Relaxed structures: Mn4Fe2PtNi3

Films of Mn4Fe2PtNi3 with (110) faces were cut to different thicknesses. Each has the bulk's composition, and bare surfaces. The in-plane lattice was held at the bulk's, and all atoms relaxed.

The (110) surface of Mn4Fe2PtNi3 (P4mm), 4.0 Å film, spin-polarized, relaxed in PBEsol:
20
Lattice="14.0715 0 0 0 4.0256 0 0 0 15.0127" pbc="T T F"
Mn 8.299 2.013 5.806
Mn 5.485 2.013 5.865
Mn 0.138 2.013 6.163
Pt 2.912 2.013 6.305
Mn 11.317 2.013 6.47
Ni 1.38 0 6.724
Ni 12.873 0 6.725
Ni 4.514 0 6.782
Fe 6.937 0 6.891
Fe 9.467 0 6.913
Fe 6.937 2.013 8.122
Fe 9.467 2.013 8.099
Ni 4.514 2.013 8.23
Ni 1.38 2.013 8.288
Ni 12.873 2.013 8.288
Mn 11.317 0 8.543
Pt 2.912 0 8.708
Mn 0.138 0 8.849
Mn 5.485 0 9.148
Mn 8.299 0 9.207

The (110) surface of Mn4Fe2PtNi3 (P4mm), 6.0 Å film, spin-polarized, relaxed in PBEsol (doubtful):
30
Lattice="14.0715 0 0 0 4.0256 0 0 0 17.0253" pbc="T T F"
Mn 0.005 2.013 6.34
Mn 5.655 2.013 6.336
Ni 4.433 0 6.449
Mn 11.198 2.013 6.435
Pt 2.878 2.013 6.548
Mn 8.415 2.013 6.477
Ni 1.312 0 6.624
Ni 12.622 0 6.603
Fe 6.995 0 6.706
Fe 9.788 0 6.742
Pt 2.945 0 8.513
Mn 5.635 0 8.513
Mn 8.391 0 8.513
Mn 11.229 0 8.513
Mn 13.996 0 8.513
Ni 1.18 2.013 8.513
Ni 4.555 2.013 8.513
Fe 7.088 2.013 8.513
Fe 9.81 2.013 8.513
Ni 12.605 2.013 8.513
Fe 6.995 0 10.32
Fe 9.788 0 10.283
Ni 1.312 0 10.401
Ni 12.622 0 10.422
Pt 2.878 2.013 10.477
Mn 8.415 2.013 10.548
Ni 4.433 0 10.577
Mn 11.198 2.013 10.59
Mn 0.005 2.013 10.685
Mn 5.655 2.013 10.689

The (110) surface of Mn4Fe2PtNi3 (P4mm), 6.0 Å film, spin-polarized, relaxed in r2SCAN (doubtful):
30
Lattice="14.8852 0 0 0 4.0532 0 0 0 17.0253" pbc="T T F"
Mn 0.121 2.027 6.217
Mn 5.615 2.027 6.339
Ni 1.445 0 6.431
Ni 4.286 0 6.4
Pt 2.864 2.027 6.392
Mn 12.259 2.027 6.422
Ni 13.652 0 6.535
Mn 8.913 2.027 6.578
Fe 7.23 0 6.715
Fe 10.601 0 6.768
Mn 0.143 0 8.513
Pt 2.869 0 8.513
Mn 5.564 0 8.513
Mn 8.887 0 8.513
Mn 12.307 0 8.513
Ni 1.363 2.027 8.513
Ni 4.372 2.027 8.513
Fe 7.148 2.027 8.513
Fe 10.657 2.027 8.513
Ni 13.668 2.027 8.513
Fe 7.23 0 10.31
Fe 10.601 0 10.258
Mn 8.913 2.027 10.448
Ni 13.652 0 10.49
Ni 1.445 0 10.594
Ni 4.286 0 10.625
Pt 2.864 2.027 10.634
Mn 12.259 2.027 10.603
Mn 5.615 2.027 10.686
Mn 0.121 2.027 10.809

The (110) surface of Mn4Fe2PtNi3 (P4mm), 8.1 Å film, spin-polarized, relaxed in PBEsol (doubtful):
40
Lattice="14.0715 0 0 0 4.0256 0 0 0 19.038" pbc="T T F"
Mn 5.716 2.013 6.209
Mn 14.03 2.013 6.198
Pt 2.842 2.013 6.346
Mn 8.44 2.013 6.45
Mn 11.191 2.013 6.39
Ni 1.314 0 6.62
Ni 4.393 0 6.626
Ni 12.621 0 6.653
Fe 7.039 0 6.775
Fe 9.783 0 6.81
Ni 1.218 2.013 8.281
Ni 4.465 2.013 8.262
Ni 12.632 2.013 8.415
Fe 7.053 2.013 8.472
Fe 9.839 2.013 8.508
Pt 2.853 0 8.628
Mn 5.662 0 8.616
Mn 8.408 0 8.64
Mn 11.23 0 8.569
Mn 14.057 0 8.584
Pt 2.853 2.013 10.41
Mn 5.662 2.013 10.422
Mn 8.408 2.013 10.398
Fe 9.839 0 10.53
Mn 11.23 2.013 10.469
Mn 14.057 2.013 10.454
Fe 7.053 0 10.566
Ni 12.632 0 10.623
Ni 1.218 0 10.757
Ni 4.465 0 10.776
Fe 9.783 2.013 12.228
Fe 7.039 2.013 12.263
Ni 1.314 2.013 12.418
Ni 4.393 2.013 12.412
Ni 12.621 2.013 12.385
Mn 8.44 0 12.588
Mn 11.191 0 12.648
Pt 2.842 0 12.692
Mn 5.716 0 12.829
Mn 14.03 0 12.84
